ZrVSi2 (Pmmm)

This crystal was built from TiTaSi2 (Pmm2; itself made from TiSi by substitution) by replacing Ti by Zr, then replacing Ta by V.

How was it computed?
We optimised the atoms and lattice with plane-wave PBEsol in GPAW, keeping the symmetry. For comparison we relaxed it with the machine-learned potential PET-OMAD-S.

Computing times, on virtual CPUs of a shared server
Method | k-points | One run
PBEsol (GPAW) | 10×10×8 | 2.2 min on 2 CPUs
PET-OMAD-S | n/a | under 1 s on 1 CPU
One run is the wall time to compute the 4-atom cell from scratch, at fixed geometry with those k-points, plus any analysis of its bands, orbitals and charges, which differs between methods.

A machine-learned potential finds that this structure, once disturbed, distorts and gains at least 47 meV per atom. The density of states is a broadened average over interpolated bands, and can be 20% or more from the value at the Fermi level itself. The Fermi velocity is from interpolated bands, which at times puts it 10 to 20% too low.

What does the calculation predict?
Property | PBEsol | PET-OMAD-S
Formation energy (eV/atom) | −0.417 | −0.413
Volume per atom (Å³) | 15.09 | 15.04
Bulk modulus (GPa) | n/a | 141
Density of states at E_F (states/eV per atom) | 0.74 | n/a
Mean Fermi velocity (10⁵ m/s) | 3.8 | n/a

It has no band gap in PBEsol, and the states at the Fermi level are mainly V d.

What is known of its stability?
At 0 K, PET-OMAD-S finds it unstable, with imaginary vibration at the zone centre (down to 74i cm⁻¹).

Where are the atoms?
The crystal is orthorhombic (Pmmm). Its primitive cell in extended XYZ format, in Å:
4
Lattice="3.5899 0 0 0 3.8664 0 0 0 4.3494" pbc="T T T"
Si 0 1.933 2.395
Si 1.795 1.933 0.221
Zr 1.795 0 2.395
V 0 0 0.221